Relaxed structures from a DFT study of Fe on Al's site in AlN (P63mc)

They can include metastable forms and reference structures, such as a clean host or a free molecule. Learned potentials proposed many of the starting structures, and made any amorphous part.

A periodic cell (Al31FeN32, charge -1, atomic moments summing to 3.7 μB), relaxed in r2SCAN:
64
Lattice="7.7677 2.6908 -4.9791 -1.5535 8.0724 -4.9791 7.7677 2.6908 4.9791" pbc="T T T"
N 7.768 9.866 -8.055
N 4.656 9.866 -8.047
Al 3.106 8.969 -7.459
Al 6.214 8.974 -7.462
N 4.662 6.278 -5.559
N 7.784 6.412 -5.602
N 3.128 8.968 -5.563
N 6.208 8.986 -5.566
N 9.336 8.987 -5.567
N 10.866 11.639 -5.565
Fe 7.762 4.488 -4.971
Al 0.012 7.186 -4.982
Al 3.107 7.175 -4.978
Al 6.224 7.183 -4.979
Al 9.326 7.192 -4.971
Al 4.662 9.867 -4.965
Al 7.771 9.866 -4.982
Al 10.878 9.864 -4.969
Al 12.418 12.543 -4.971
N 1.559 4.49 -3.076
N 4.649 4.486 -3.071
N 10.873 4.483 -3.071
N 3.108 7.175 -3.078
N 6.207 7.182 -3.074
N 9.316 7.175 -3.068
N 12.418 7.18 -3.074
N 4.659 9.86 -3.073
N 7.768 9.851 -3.09
N 10.875 9.865 -3.069
N 13.97 9.873 -3.079
N 7.741 4.49 -2.917
Al -0.002 3.594 -2.479
Al 3.103 3.584 -2.482
Al 6.201 3.588 -2.461
Al 9.303 3.595 -2.489
Al 1.553 6.28 -2.484
Al 4.663 6.277 -2.487
Al 7.758 6.279 -2.47
Al 10.869 6.276 -2.481
Al 3.105 8.968 -2.483
Al 6.215 8.972 -2.483
Al 9.32 8.967 -2.482
Al 12.43 8.968 -2.478
N 1.668 0.838 -0.649
N 3.109 3.586 -0.582
N 6.195 3.582 -0.557
N 9.329 3.582 -0.579
N 13.871 6.201 -0.611
N 4.661 6.278 -0.586
N 7.762 6.296 -0.563
N 10.854 6.274 -0.585
N 6.218 8.97 -0.583
N 9.332 8.955 -0.585
Al 3.111 1.782 0.001
Al 4.653 4.486 0.012
Al 7.763 4.486 -0.013
Al 10.875 4.481 -0.001
Al 6.21 7.181 0.008
Al 9.317 7.175 0.011
Al 12.42 7.165 0.003
N 7.765 4.486 1.898
N 10.887 4.491 1.891
Al 6.21 3.586 2.509
Al 9.329 3.581 2.479

A periodic cell (Al31FeN32, charge +1, atomic moments summing to 3.7 μB), relaxed in r2SCAN:
64
Lattice="7.7677 2.6908 -4.9791 -1.5535 8.0724 -4.9791 7.7677 2.6908 4.9791" pbc="T T T"
N 4.658 9.857 -8.052
N 7.767 9.858 -8.051
Al 3.103 8.961 -7.459
Al 6.214 8.965 -7.457
N 4.656 6.28 -5.565
N 3.112 8.971 -5.561
N 6.211 8.976 -5.56
N 9.32 8.975 -5.563
N 10.868 11.657 -5.562
N 7.765 6.316 -5.543
Al 4.629 4.501 -4.965
Fe 7.768 4.483 -4.978
Al 3.102 7.178 -4.971
Al 6.183 7.193 -4.965
Al 9.346 7.195 -4.965
Al 4.662 9.87 -4.976
Al 7.765 9.866 -4.976
Al 10.872 9.867 -4.97
Al 12.423 12.525 -4.965
N 1.545 4.479 -3.07
N 4.65 4.488 -3.073
N 7.77 4.483 -3.105
N 10.882 4.489 -3.071
N 3.104 7.176 -3.072
N 6.205 7.182 -3.073
N 9.328 7.181 -3.073
N 12.432 7.174 -3.07
N 4.66 9.876 -3.07
N 7.767 9.872 -3.067
N 10.875 9.866 -3.073
N 13.984 9.863 -3.07
Al 3.1 3.585 -2.483
Al 6.168 3.561 -2.494
Al 9.367 3.561 -2.489
Al 1.558 6.274 -2.482
Al 4.653 6.282 -2.478
Al 7.767 6.331 -2.494
Al 10.878 6.28 -2.478
Al 3.113 8.967 -2.481
Al 6.212 8.976 -2.483
Al 9.326 8.976 -2.481
Al 12.425 8.97 -2.485
N 1.585 0.877 -0.558
N 3.11 3.59 -0.584
N 6.221 3.595 -0.601
N 9.312 3.592 -0.597
N 4.658 6.279 -0.58
N 7.764 6.268 -0.601
N 10.867 6.277 -0.581
N 13.947 6.261 -0.564
N 6.213 8.964 -0.584
N 9.322 8.963 -0.583
Al 3.137 1.81 0.017
Al 4.662 4.491 0.002
Al 7.767 4.485 0.011
Al 10.873 4.486 0.004
Al 6.208 7.17 0.002
Al 9.317 7.171 0.002
Al 7.768 9.831 0.017
N 7.766 4.485 1.919
N 10.868 4.481 1.912
Al 6.21 3.589 2.484
Al 9.322 3.587 2.482
Al 7.764 6.28 2.483

A periodic cell (Al31FeN32, charge -3, atomic moments summing to 2.2 μB), relaxed in r2SCAN:
64
Lattice="7.7677 2.6908 -4.9791 -1.5535 8.0724 -4.9791 7.7677 2.6908 4.9791" pbc="T T T"
N 7.779 9.842 -8.055
N 4.635 9.852 -8.048
Al 6.207 8.976 -7.467
Al 3.078 8.978 -7.435
N 7.714 6.441 -5.723
N 4.635 6.291 -5.561
N 9.339 8.921 -5.552
N 6.18 8.995 -5.575
N 10.896 11.622 -5.552
N 3.073 8.987 -5.537
Al -0.006 7.208 -4.992
Al 3.084 7.197 -4.967
Al 6.225 7.167 -5
Al 7.781 9.834 -5.004
Al 10.865 9.84 -4.969
Al 4.625 9.862 -4.952
Al 12.434 12.592 -4.98
Al 9.261 7.015 -4.932
Fe 8.033 4.64 -4.562
N 1.563 4.482 -3.116
N 4.641 4.485 -3.081
N 3.109 7.167 -3.064
N 6.203 7.19 -3.083
N 12.429 7.197 -3.072
N 7.769 9.842 -3.119
N 4.68 9.864 -3.067
N 10.872 9.883 -3.066
N 13.947 9.886 -3.117
N 10.945 4.487 -3.012
N 9.359 7.227 -3.02
N 7.696 4.433 -2.651
Al 3.091 3.585 -2.497
Al 9.324 3.604 -2.535
Al 1.553 6.247 -2.467
Al 4.671 6.27 -2.492
Al 7.79 6.259 -2.548
Al 10.888 6.285 -2.469
Al 3.144 8.963 -2.462
Al 6.227 8.975 -2.491
Al 9.32 8.995 -2.471
Al 12.425 8.981 -2.48
Al 6.151 3.553 -2.436
N 1.668 0.786 -0.745
N 3.125 3.603 -0.615
N 9.373 3.551 -0.588
N 13.896 6.232 -0.619
N 4.663 6.273 -0.593
N 7.763 6.325 -0.594
N 10.868 6.279 -0.582
N 6.21 8.972 -0.593
N 9.328 8.966 -0.579
N 6.149 3.559 -0.538
Al 7.765 4.476 -0.146
Al 4.637 4.482 0.019
Al 10.896 4.475 -0.022
Al 6.212 7.186 -0.018
Al 9.319 7.18 -0.019
Al 12.457 7.167 -0.009
Al 2.942 1.828 0.051
N 7.763 4.487 1.802
N 10.885 4.499 1.864
Al 9.307 3.59 2.432
Al 7.754 6.272 2.435
Al 6.243 3.607 2.523

A periodic cell (Al31FeN32, charge -2, atomic moments summing to 2.7 μB), relaxed in r2SCAN:
64
Lattice="7.7677 2.6908 -4.9791 -1.5535 8.0724 -4.9791 7.7677 2.6908 4.9791" pbc="T T T"
N 4.655 9.863 -8.054
N 7.774 9.856 -8.052
Al 3.105 8.974 -7.46
Al 6.213 8.974 -7.463
N 4.652 6.283 -5.563
N 7.76 6.438 -5.634
N 3.127 8.967 -5.564
N 6.202 8.992 -5.57
N 9.342 8.977 -5.566
N 10.877 11.637 -5.565
Al 0.001 7.194 -4.984
Al 3.102 7.178 -4.979
Al 6.227 7.174 -4.984
Al 9.298 7.162 -4.983
Al 4.657 9.871 -4.971
Al 7.775 9.854 -4.978
Al 10.876 9.864 -4.972
Al 12.427 12.583 -4.983
Fe 7.762 4.486 -4.813
N 1.564 4.487 -3.084
N 4.651 4.486 -3.074
N 10.887 4.483 -3.072
N 3.108 7.175 -3.077
N 6.208 7.183 -3.074
N 9.321 7.181 -3.075
N 12.411 7.189 -3.087
N 4.664 9.856 -3.084
N 7.766 9.85 -3.088
N 10.871 9.868 -3.07
N 13.961 9.874 -3.087
N 7.772 4.482 -2.752
Al -0.004 3.583 -2.482
Al 3.104 3.585 -2.486
Al 6.218 3.59 -2.482
Al 9.323 3.586 -2.475
Al 1.554 6.27 -2.482
Al 4.667 6.274 -2.491
Al 7.767 6.273 -2.481
Al 10.87 6.277 -2.484
Al 3.115 8.972 -2.481
Al 6.215 8.973 -2.486
Al 9.316 8.968 -2.481
Al 12.427 8.969 -2.48
N 1.689 0.818 -0.652
N 13.838 6.204 -0.655
N 3.104 3.588 -0.589
N 6.175 3.576 -0.56
N 9.357 3.566 -0.559
N 4.659 6.278 -0.591
N 7.758 6.317 -0.56
N 10.847 6.276 -0.59
N 6.211 8.971 -0.589
N 9.332 8.953 -0.586
Al 7.766 4.485 -0.067
Al 3.092 1.783 -0.004
Al 4.646 4.483 0.005
Al 10.888 4.484 0.002
Al 6.207 7.188 0.005
Al 9.315 7.175 0.009
Al 12.435 7.164 -0.005
N 7.765 4.486 1.862
N 10.887 4.493 1.891
Al 6.216 3.593 2.497
Al 9.317 3.589 2.495

A periodic cell (Al31FeN32, atomic moments summing to 4.5 μB), relaxed in r2SCAN:
64
Lattice="7.7677 2.6908 -4.9791 -1.5535 8.0724 -4.9791 7.7677 2.6908 4.9791" pbc="T T T"
N 4.658 9.867 -8.052
N 7.768 9.865 -8.051
Al 3.107 8.967 -7.461
Al 6.213 8.972 -7.461
N 4.66 6.278 -5.562
N 7.767 6.346 -5.585
N 3.116 8.967 -5.563
N 6.211 8.978 -5.564
N 9.324 8.977 -5.564
N 10.869 11.653 -5.564
Al 4.643 4.486 -4.971
Fe 7.767 4.485 -4.973
Al 0.004 7.162 -4.971
Al 3.106 7.175 -4.974
Al 6.204 7.188 -4.971
Al 9.328 7.188 -4.971
Al 4.661 9.867 -4.971
Al 7.767 9.865 -4.973
Al 10.873 9.866 -4.971
Al 12.421 12.544 -4.97
N 1.556 4.487 -3.075
N 4.658 4.485 -3.072
N 10.874 4.484 -3.071
N 3.108 7.176 -3.075
N 6.212 7.177 -3.072
N 9.319 7.175 -3.073
N 12.421 7.179 -3.075
N 4.66 9.863 -3.074
N 7.767 9.861 -3.076
N 10.874 9.866 -3.072
N 13.975 9.871 -3.076
N 7.765 4.484 -3.003
Al 3.105 3.587 -2.483
Al 6.201 3.581 -2.471
Al 9.33 3.581 -2.472
Al 1.556 6.278 -2.484
Al 4.66 6.278 -2.483
Al 7.766 6.29 -2.473
Al 10.872 6.277 -2.482
Al 3.108 8.967 -2.483
Al 6.214 8.971 -2.484
Al 9.322 8.969 -2.483
Al 12.427 8.97 -2.483
N 1.612 0.863 -0.605
N 3.105 3.588 -0.583
N 6.206 3.587 -0.573
N 9.323 3.586 -0.575
N 13.922 6.245 -0.605
N 4.658 6.279 -0.584
N 7.763 6.284 -0.575
N 10.863 6.276 -0.584
N 6.213 8.97 -0.584
N 9.326 8.962 -0.585
Al 3.121 1.796 0.009
Al 4.655 4.488 0.007
Al 7.764 4.486 0.002
Al 10.875 4.485 0.006
Al 6.208 7.177 0.006
Al 9.318 7.175 0.007
N 7.766 4.485 1.908
N 10.879 4.487 1.904
Al 6.207 3.585 2.483
Al 9.326 3.584 2.482
Al 7.766 6.285 2.482

A periodic cell (Al31FeN32, charge +2, atomic moments summing to 0.9 μB), relaxed in r2SCAN:
64
Lattice="7.7677 2.6908 -4.9791 -1.5535 8.0724 -4.9791 7.7677 2.6908 4.9791" pbc="T T T"
N 7.762 9.86 -8.053
N 4.658 9.858 -8.04
Al 3.095 8.959 -7.454
Al 6.216 8.959 -7.452
N 4.651 6.288 -5.561
N 3.091 8.975 -5.553
N 6.22 8.95 -5.555
N 9.309 8.958 -5.559
N 10.873 11.674 -5.553
N 7.79 6.199 -5.548
Fe 7.757 4.482 -4.981
Al 3.095 7.185 -4.959
Al 6.172 7.177 -4.951
Al 4.662 9.86 -4.969
Al 7.763 9.863 -4.972
Al 10.872 9.866 -4.964
Al 4.617 4.532 -4.941
Al 9.373 7.192 -4.934
Al 12.441 12.497 -4.94
N 7.755 4.479 -3.162
N 1.545 4.48 -3.065
N 4.654 4.488 -3.064
N 10.871 4.492 -3.06
N 3.103 7.179 -3.061
N 6.205 7.178 -3.074
N 9.324 7.177 -3.057
N 12.437 7.171 -3.053
N 4.658 9.877 -3.058
N 7.763 9.871 -3.065
N 10.871 9.867 -3.069
N 13.984 9.861 -3.067
Al 3.099 3.586 -2.478
Al 6.162 3.558 -2.474
Al 9.359 3.557 -2.487
Al 1.555 6.275 -2.48
Al 4.652 6.284 -2.466
Al 7.759 6.327 -2.489
Al 10.881 6.283 -2.464
Al 3.108 8.969 -2.475
Al 6.211 8.973 -2.482
Al 9.323 8.981 -2.477
Al 12.422 8.973 -2.483
N 1.49 0.958 -0.566
N 3.114 3.594 -0.578
N 6.222 3.585 -0.593
N 9.314 3.589 -0.601
N 4.656 6.278 -0.572
N 7.771 6.268 -0.604
N 10.883 6.283 -0.568
N 6.214 8.96 -0.583
N 9.307 8.99 -0.576
N 14.034 6.309 -0.529
Al 3.142 1.835 0.043
Al 4.669 4.494 0.014
Al 7.769 4.483 -0.007
Al 10.869 4.488 0.012
Al 6.211 7.163 0.003
Al 9.317 7.183 0.004
Al 7.745 9.83 0.028
N 7.762 4.484 1.889
N 10.862 4.482 1.922
Al 9.305 3.59 2.437
Al 7.763 6.267 2.434
Al 6.225 3.594 2.455

A periodic cell (Al31FeN32, charge +2, atomic moments summing to 2.8 μB), relaxed in r2SCAN:
64
Lattice="7.7677 2.6908 -4.9791 -1.5535 8.0724 -4.9791 7.7677 2.6908 4.9791" pbc="T T T"
N 4.661 9.862 -8.049
N 7.768 9.854 -8.048
Al 3.101 8.96 -7.458
Al 6.216 8.963 -7.454
N 4.642 6.289 -5.567
N 3.111 8.972 -5.559
N 6.217 8.962 -5.556
N 9.309 8.956 -5.56
N 10.879 11.676 -5.56
N 7.728 6.236 -5.539
Al 4.61 4.531 -4.951
Fe 7.78 4.475 -4.996
Al 3.093 7.183 -4.964
Al 6.148 7.193 -4.951
Al 4.664 9.869 -4.976
Al 7.764 9.865 -4.972
Al 10.873 9.866 -4.966
Al 9.367 7.182 -4.947
Al 12.443 12.514 -4.948
N 7.782 4.476 -3.158
N 1.541 4.474 -3.063
N 4.651 4.491 -3.07
N 10.885 4.49 -3.069
N 3.101 7.179 -3.065
N 6.204 7.18 -3.07
N 9.324 7.176 -3.069
N 12.431 7.176 -3.07
N 4.663 9.882 -3.063
N 7.766 9.873 -3.063
N 10.871 9.868 -3.074
N 13.982 9.863 -3.069
Al 3.1 3.583 -2.48
Al 6.161 3.56 -2.489
Al 9.379 3.554 -2.492
Al 1.557 6.27 -2.481
Al 4.648 6.285 -2.471
Al 7.764 6.337 -2.488
Al 10.881 6.279 -2.474
Al 3.116 8.97 -2.481
Al 6.214 8.978 -2.481
Al 9.326 8.978 -2.479
Al 12.419 8.974 -2.488
N 3.111 3.584 -0.583
N 6.223 3.594 -0.603
N 9.318 3.588 -0.605
N 4.654 6.282 -0.579
N 7.765 6.266 -0.602
N 10.88 6.278 -0.576
N 13.994 6.334 -0.56
N 6.218 8.968 -0.583
N 9.319 8.965 -0.58
N 1.554 0.898 -0.542
Al 3.154 1.816 0.031
Al 4.662 4.496 0.001
Al 7.772 4.481 -0.004
Al 10.873 4.487 0.007
Al 6.204 7.168 0.001
Al 9.319 7.171 0.003
Al 7.771 9.815 0.03
N 7.771 4.482 1.898
N 10.867 4.482 1.916
Al 6.216 3.603 2.442
Al 7.755 6.268 2.441
Al 9.32 3.588 2.457

A periodic cell (Al31FeN32, charge -2, atomic moments summing to 2.9 μB), relaxed in r2SCAN:
64
Lattice="7.7677 2.6908 -4.9791 -1.5535 8.0724 -4.9791 7.7677 2.6908 4.9791" pbc="T T T"
N 4.619 9.837 -8.051
N 7.753 9.823 -8.045
Al 6.18 8.953 -7.465
N 7.698 6.478 -5.702
N 4.617 6.269 -5.561
N 9.314 8.935 -5.553
N 6.163 8.986 -5.569
N 10.856 11.617 -5.555
N 3.077 8.959 -5.547
Al 9.263 7.085 -4.95
Al 3.067 7.165 -4.97
Al 6.178 7.178 -4.989
Al 7.751 9.823 -4.973
Al 10.847 9.836 -4.967
Al 4.616 9.855 -4.957
Al 12.407 12.565 -4.982
Fe 7.879 4.728 -4.776
N 1.543 4.464 -3.1
N 4.636 4.463 -3.073
N 3.084 7.151 -3.068
N 6.187 7.156 -3.079
N 12.398 7.165 -3.073
N 4.642 9.836 -3.071
N 7.74 9.828 -3.085
N 10.845 9.854 -3.065
N 13.925 9.86 -3.109
N 10.864 4.456 -3.048
N 9.318 7.18 -3.039
N 7.743 4.402 -2.794
Al 6.177 3.547 -2.457
Al 9.313 3.541 -2.452
Al 3.081 3.568 -2.487
Al 1.534 6.236 -2.469
Al 7.762 6.222 -2.526
Al 4.644 6.252 -2.489
Al 10.855 6.255 -2.471
Al 3.094 8.947 -2.471
Al 6.193 8.946 -2.482
Al 9.294 8.957 -2.471
Al 12.399 8.953 -2.481
Al 10.838 11.644 -2.466
N 1.629 0.784 -0.639
N 9.333 3.542 -0.551
N 3.095 3.578 -0.598
N 6.155 3.559 -0.553
N 13.87 6.209 -0.623
N 4.633 6.254 -0.591
N 7.739 6.279 -0.584
N 10.839 6.252 -0.578
N 6.187 8.945 -0.587
N 9.304 8.936 -0.578
Al 7.744 4.46 -0.054
Al 3.014 1.783 0.016
Al 4.623 4.465 0.015
Al 10.866 4.459 0.012
Al 12.428 7.145 -0.003
Al 6.184 7.159 -0.015
Al 9.294 7.152 -0.008
Al 7.743 9.85 0
N 7.744 4.464 1.864
N 10.854 4.47 1.902
Al 7.73 6.266 2.443
Al 6.203 3.574 2.523
Al 9.286 3.561 2.505

A periodic cell (Al77FeN78, charge -1, atomic moments summing to 3.7 μB), relaxed in r2SCAN:
156
Lattice="10.8748 2.6908 4.9791 6.2141 5.3816 -9.9581 -1.5535 8.0724 9.9581" pbc="T T T"
Al 7.762 6.29 -7.455
N 10.874 6.278 -5.56
N 4.644 6.27 -5.542
N 7.782 6.272 -5.541
Al 4.655 4.484 -4.968
Al 7.766 4.488 -4.968
Al 6.213 7.18 -5.001
Al 9.322 7.176 -4.968
Al 12.43 7.176 -4.975
N 4.662 4.481 -3.068
N 7.768 4.481 -3.067
N 6.215 7.176 -3.083
N 9.327 7.178 -3.067
N 12.429 7.177 -3.072
N 15.534 7.175 -3.065
N 7.772 9.867 -3.065
N 10.873 9.869 -3.069
N 13.975 9.869 -3.068
Al 3.104 3.586 -2.479
Al 6.213 3.586 -2.481
Al 4.663 6.279 -2.489
Al 7.767 6.281 -2.493
Al 10.878 6.278 -2.482
Al 13.985 6.282 -2.484
Al 6.214 8.969 -2.489
Al 9.323 8.971 -2.478
Al 12.43 8.972 -2.483
Al 15.541 8.981 -2.477
N 3.108 3.587 -0.581
N 6.215 3.586 -0.583
N 4.664 6.278 -0.585
N 7.767 6.281 -0.592
N 10.876 6.275 -0.585
N 13.979 6.276 -0.587
N 6.215 8.964 -0.583
N 9.325 8.963 -0.58
N 12.424 8.969 -0.582
N 7.78 11.637 -0.575
N 4.662 11.654 -0.579
N 10.877 11.657 -0.578
N 13.982 11.66 -0.576
Al 3.105 1.782 0.009
Al 1.552 4.495 0.013
Al 4.658 4.481 0.005
Al 7.766 4.487 0.001
Al 10.877 4.484 0.018
Al 3.113 7.18 0.007
Al 6.215 7.172 0.006
Al 9.323 7.17 0.005
Al 12.429 7.174 0.007
Al 4.662 9.869 0.005
Al 7.771 9.856 0.009
Al 10.874 9.863 0.012
Al 13.978 9.864 0.013
Al 6.224 12.554 0.012
Al 9.319 12.558 0.009
Al 12.43 12.557 0.01
N 3.113 1.798 1.915
N 1.557 4.495 1.917
N 4.659 4.489 1.906
N 7.76 4.492 1.891
N 10.874 4.485 1.912
N 3.111 7.18 1.907
N 6.212 7.176 1.907
N 9.313 7.177 1.897
N 12.433 7.178 1.899
N 4.661 9.867 1.907
N 7.763 9.864 1.91
N 10.872 9.862 1.913
N 13.98 9.868 1.913
N 6.213 12.557 1.918
N 9.32 12.557 1.912
N 12.426 12.554 1.91
N 15.531 12.558 1.915
N -0.001 1.813 2.064
Al 3.102 3.589 2.497
Al 6.215 3.593 2.501
Al 9.312 3.582 2.503
Al 1.556 6.281 2.497
Al 4.659 6.279 2.501
Al 7.769 6.276 2.499
Al 10.874 6.285 2.515
Al 3.108 8.972 2.497
Al 6.211 8.969 2.5
Al 9.316 8.965 2.504
Al 12.429 8.966 2.504
Al 4.659 11.666 2.497
Al 7.763 11.662 2.499
Al 10.871 11.658 2.498
Al 13.981 11.661 2.501
Al 9.321 14.355 2.497
Al 12.433 14.35 2.504
N 9.211 3.511 4.352
N -0.002 3.613 4.424
N 3.101 3.589 4.401
N 6.191 3.59 4.399
N 1.557 6.284 4.397
N 4.656 6.281 4.401
N 7.762 6.279 4.398
N 10.874 6.413 4.372
N 3.107 8.972 4.394
N 6.211 8.97 4.401
N 9.305 8.988 4.401
N 12.44 8.989 4.401
N 4.659 11.661 4.401
N 7.764 11.664 4.4
N 10.87 11.656 4.397
N 13.983 11.662 4.401
N 12.417 14.328 4.401
Al 1.552 4.492 4.994
Al 4.652 4.485 4.988
Al 7.768 4.473 4.985
Fe 10.868 4.493 4.983
Al 3.105 7.181 4.991
Al 6.214 7.173 4.989
Al 9.319 7.185 4.991
Al 1.552 9.868 4.985
Al 4.658 9.868 4.986
Al 7.762 9.874 4.989
Al 10.872 9.862 4.985
Al 12.424 12.549 4.989
Al 9.32 12.557 4.985
Al 13.973 15.243 4.989
N 0 7.165 6.874
N 3.105 7.178 6.891
N 6.212 7.177 6.889
N 9.313 7.185 6.895
N 1.56 9.871 6.874
N 4.662 9.866 6.885
N 7.764 9.871 6.888
N 10.874 9.868 6.887
N 9.321 12.557 6.884
N 12.427 12.555 6.889
Al 1.55 6.279 7.486
Al 4.659 6.28 7.481
Al 7.77 6.277 7.478
Al 10.872 6.288 7.496
Al 0.008 8.963 7.486
Al 3.105 8.974 7.484
Al 6.213 8.969 7.478
Al 9.319 8.97 7.475
Al 7.769 11.662 7.48
Al 10.873 11.66 7.476
N 0.11 8.893 9.333
N 3.13 8.971 9.381
N 6.219 8.968 9.376
N 9.321 8.973 9.372
N 7.769 11.662 9.376
N 10.874 11.659 9.373
Al 9.318 7.183 9.974
Al 4.669 9.866 9.971
Al 7.771 9.866 9.963
Al 10.875 9.865 9.964
N 4.667 9.869 11.871
N 7.768 9.857 11.852
Al 9.321 8.974 12.46

A periodic cell (Al77FeN78, charge +1, atomic moments summing to 3.7 μB), relaxed in r2SCAN:
156
Lattice="10.8748 2.6908 4.9791 6.2141 5.3816 -9.9581 -1.5535 8.0724 9.9581" pbc="T T T"
Al 7.811 6.253 -7.475
N 4.669 6.284 -5.585
N 7.758 6.283 -5.586
N 10.873 6.277 -5.561
Al 4.664 4.482 -4.976
Al 7.766 4.482 -4.976
Al 6.214 7.175 -4.97
Al 9.322 7.177 -4.976
Al 12.425 7.173 -4.968
N 4.661 4.49 -3.077
N 7.766 4.49 -3.076
N 6.214 7.176 -3.078
N 9.315 7.173 -3.077
N 12.426 7.174 -3.068
N 15.534 7.167 -3.075
N 7.762 9.863 -3.079
N 10.87 9.865 -3.071
N 13.973 9.868 -3.075
Al 3.113 3.592 -2.485
Al 6.215 3.59 -2.485
Al 4.661 6.281 -2.48
Al 7.765 6.279 -2.478
Al 10.87 6.277 -2.48
Al 13.973 6.27 -2.479
Al 15.491 8.944 -2.496
Al 6.214 8.967 -2.48
Al 9.317 8.967 -2.484
Al 12.415 8.966 -2.479
N 1.59 0.876 -0.566
N 3.114 3.591 -0.585
N 6.217 3.59 -0.583
N 4.663 6.28 -0.583
N 7.768 6.278 -0.578
N 10.874 6.277 -0.575
N 13.982 6.278 -0.579
N 6.215 8.967 -0.584
N 9.321 8.965 -0.583
N 12.428 8.968 -0.581
N 4.661 11.653 -0.585
N 7.773 11.651 -0.585
N 10.874 11.658 -0.582
N 13.979 11.661 -0.585
Al 3.142 1.808 0.011
Al 1.584 4.507 0.01
Al 4.67 4.491 0.009
Al 7.768 4.485 0.009
Al 10.875 4.484 0.006
Al 3.113 7.179 0.01
Al 6.215 7.176 0.01
Al 9.32 7.175 0.008
Al 12.428 7.176 0.007
Al 4.662 9.856 0.01
Al 7.769 9.858 0.009
Al 10.873 9.866 0.008
Al 13.979 9.87 0.002
Al 6.22 12.519 0.01
Al 9.324 12.554 0.008
Al 12.424 12.557 0.008
N 0 1.792 1.86
N 3.115 1.796 1.902
N 1.56 4.49 1.902
N 4.662 4.485 1.908
N 7.769 4.483 1.916
N 10.876 4.484 1.925
N 3.109 7.177 1.909
N 6.215 7.175 1.909
N 9.323 7.174 1.915
N 12.428 7.175 1.914
N 4.661 9.865 1.908
N 7.77 9.864 1.908
N 10.876 9.865 1.907
N 13.986 9.865 1.9
N 6.216 12.548 1.902
N 9.322 12.556 1.908
N 12.429 12.556 1.907
N 15.539 12.554 1.9
Al 3.114 3.591 2.5
Al 6.211 3.584 2.499
Al 9.317 3.584 2.479
Al 1.557 6.289 2.499
Al 4.662 6.28 2.498
Al 7.763 6.281 2.496
Al 10.875 6.284 2.479
Al 3.108 8.97 2.5
Al 6.216 8.968 2.498
Al 9.323 8.973 2.499
Al 12.43 8.975 2.495
Al 4.662 11.651 2.501
Al 7.776 11.652 2.5
Al 10.876 11.659 2.499
Al 13.982 11.659 2.494
Al 9.331 14.346 2.5
Al 12.426 14.346 2.498
N -0.002 3.577 4.372
N 3.106 3.588 4.394
N 6.205 3.586 4.398
N 9.285 3.566 4.413
N 1.552 6.277 4.397
N 4.658 6.279 4.397
N 7.763 6.28 4.396
N 10.876 6.32 4.412
N 3.106 8.969 4.4
N 6.213 8.97 4.397
N 9.317 8.977 4.398
N 12.433 8.978 4.395
N 4.66 11.659 4.395
N 7.766 11.663 4.397
N 10.873 11.659 4.399
N 13.983 11.659 4.394
N 12.423 14.343 4.398
Al 1.556 4.483 4.981
Al 4.655 4.488 4.989
Al 7.734 4.498 4.991
Fe 10.876 4.483 4.96
Al 3.106 7.175 4.989
Al 6.205 7.18 4.988
Al 9.292 7.197 4.99
Al 1.556 9.865 4.988
Al 4.66 9.864 4.989
Al 7.762 9.871 4.99
Al 10.875 9.869 4.989
Al 12.426 12.548 4.988
Al 9.321 12.556 4.991
Al 13.978 15.21 4.991
N 0 7.176 6.893
N 3.106 7.175 6.888
N 6.211 7.177 6.887
N 9.314 7.181 6.883
N 1.554 9.867 6.895
N 4.66 9.868 6.888
N 7.765 9.87 6.889
N 10.874 9.866 6.889
N 9.32 12.556 6.892
N 12.427 12.554 6.89
Al 1.558 6.274 7.474
Al 4.659 6.277 7.477
Al 7.759 6.283 7.479
Al 10.874 6.328 7.46
Al 0.007 8.967 7.457
Al 3.113 8.967 7.476
Al 6.213 8.971 7.477
Al 9.317 8.98 7.479
Al 7.764 11.663 7.478
Al 10.873 11.66 7.48
N 3.116 8.968 9.376
N 6.217 8.97 9.377
N 9.322 8.969 9.379
N 7.769 11.661 9.383
N 10.874 11.66 9.385
Al 9.316 7.173 9.96
Al 4.668 9.868 9.966
Al 7.767 9.865 9.966
Al 10.875 9.864 9.966
N 4.663 9.865 11.866
N 7.77 9.866 11.873
Al 9.323 8.963 12.452
